Relaxed structures: GaAlAsSb

In GaAlAsSb, every Sb atom was replaced by N or Bi. Each began in the structure of GaAlAsSb, and the atoms and the lattice relaxed within its symmetry.

GaAlAsSb (P3m1), relaxed in r2SCAN (our DFT code):
{"group": "P3m1", "cell": {"a": 4.172, "c": 13.75}, "sites": [["Al", "1b", "1/3", "2/3", 0.5148], ["Al", "1c", "2/3", "1/3", 0.7498], ["As", "1b", "1/3", "2/3", 0.6947], ["As", "1c", "2/3", "1/3", 0.93], ["Ga", "1b", "1/3", "2/3", 0.9865], ["Ga", "1c", "2/3", "1/3", 0.25], ["Sb", "1b", "1/3", "2/3", 0.18], ["Sb", "1c", "2/3", "1/3", 0.4421]]}

GaAlAsSb (P3m1), relaxed in PBEsol (our DFT code):
{"group": "P3m1", "cell": {"a": 4.163, "c": 13.708}, "sites": [["Al", "1b", "1/3", "2/3", 0.515], ["Al", "1c", "2/3", "1/3", 0.7498], ["As", "1b", "1/3", "2/3", 0.6951], ["As", "1c", "2/3", "1/3", 0.9305], ["Ga", "1b", "1/3", "2/3", 0.9862], ["Ga", "1c", "2/3", "1/3", 0.2499], ["Sb", "1b", "1/3", "2/3", 0.1797], ["Sb", "1c", "2/3", "1/3", 0.4419]]}

GaAlAsSb (P3m1), relaxed in LDA (SIESTA):
{"group": "P3m1", "cell": {"a": 4.143, "c": 13.639}, "sites": [["Al", "1b", "1/3", "2/3", 0.5145], ["Al", "1c", "2/3", "1/3", 0.7496], ["As", "1b", "1/3", "2/3", 0.6948], ["As", "1c", "2/3", "1/3", 0.9302], ["Ga", "1b", "1/3", "2/3", 0.9866], ["Ga", "1c", "2/3", "1/3", 0.2501], ["Sb", "1b", "1/3", "2/3", 0.18], ["Sb", "1c", "2/3", "1/3", 0.4421]]}

GaAlAsN (P3m1), relaxed in r2SCAN (our DFT code):
{"group": "P3m1", "cell": {"a": 3.576, "c": 11.833}, "sites": [["Al", "1b", "1/3", "2/3", 0.4524], ["Al", "1c", "2/3", "1/3", 0.7497], ["As", "1b", "1/3", "2/3", 0.6601], ["As", "1c", "2/3", "1/3", 0.9557], ["Ga", "1b", "1/3", "2/3", 0.0469], ["Ga", "1c", "2/3", "1/3", 0.2533], ["N", "1b", "1/3", "2/3", 0.2126], ["N", "1c", "2/3", "1/3", 0.4172]]}

GaAlAsN (P3m1), relaxed in PBEsol (our DFT code):
{"group": "P3m1", "cell": {"a": 3.563, "c": 11.866}, "sites": [["Al", "1b", "1/3", "2/3", 0.4505], ["Al", "1c", "2/3", "1/3", 0.7505], ["As", "1b", "1/3", "2/3", 0.6585], ["As", "1c", "2/3", "1/3", 0.956], ["Ga", "1b", "1/3", "2/3", 0.0487], ["Ga", "1c", "2/3", "1/3", 0.2531], ["N", "1b", "1/3", "2/3", 0.2138], ["N", "1c", "2/3", "1/3", 0.417]]}

GaAlAsBi (P3m1), relaxed in PBEsol (our DFT code):
{"group": "P3m1", "cell": {"a": 4.229, "c": 13.985}, "sites": [["Al", "1b", "1/3", "2/3", 0.5222], ["Al", "1c", "2/3", "1/3", 0.7502], ["As", "1b", "1/3", "2/3", 0.6986], ["As", "1c", "2/3", "1/3", 0.9276], ["Bi", "1b", "1/3", "2/3", 0.1754], ["Bi", "1c", "2/3", "1/3", 0.4445], ["Ga", "1b", "1/3", "2/3", 0.9786], ["Ga", "1c", "2/3", "1/3", 0.2509]]}

GaAlAsBi (P3m1), relaxed in LDA (SIESTA):
{"group": "P3m1", "cell": {"a": 4.214, "c": 13.902}, "sites": [["Al", "1b", "1/3", "2/3", 0.5212], ["Al", "1c", "2/3", "1/3", 0.7498], ["As", "1b", "1/3", "2/3", 0.6981], ["As", "1c", "2/3", "1/3", 0.9274], ["Bi", "1b", "1/3", "2/3", 0.1761], ["Bi", "1c", "2/3", "1/3", 0.4448], ["Ga", "1b", "1/3", "2/3", 0.9798], ["Ga", "1c", "2/3", "1/3", 0.2508]]}

GaAlAsBi (P3m1), held on the lattice of GaAlAsSb, relaxed in r2SCAN (our DFT code):
{"group": "P3m1", "cell": {"a": 4.174, "c": 13.745}, "sites": [["Al", "1b", "1/3", "2/3", 0.5212], ["Al", "1c", "2/3", "1/3", 0.7498], ["As", "1b", "1/3", "2/3", 0.6983], ["As", "1c", "2/3", "1/3", 0.9278], ["Bi", "1b", "1/3", "2/3", 0.176], ["Bi", "1c", "2/3", "1/3", 0.4443], ["Ga", "1b", "1/3", "2/3", 0.98], ["Ga", "1c", "2/3", "1/3", 0.2507]]}

GaAlAsBi (P3m1), held on the lattice of GaAlAsSb, relaxed in PBEsol (our DFT code):
{"group": "P3m1", "cell": {"a": 4.165, "c": 13.703}, "sites": [["Al", "1b", "1/3", "2/3", 0.5226], ["Al", "1c", "2/3", "1/3", 0.7498], ["As", "1b", "1/3", "2/3", 0.6998], ["As", "1c", "2/3", "1/3", 0.928], ["Bi", "1b", "1/3", "2/3", 0.1748], ["Bi", "1c", "2/3", "1/3", 0.4442], ["Ga", "1b", "1/3", "2/3", 0.9781], ["Ga", "1c", "2/3", "1/3", 0.2507]]}
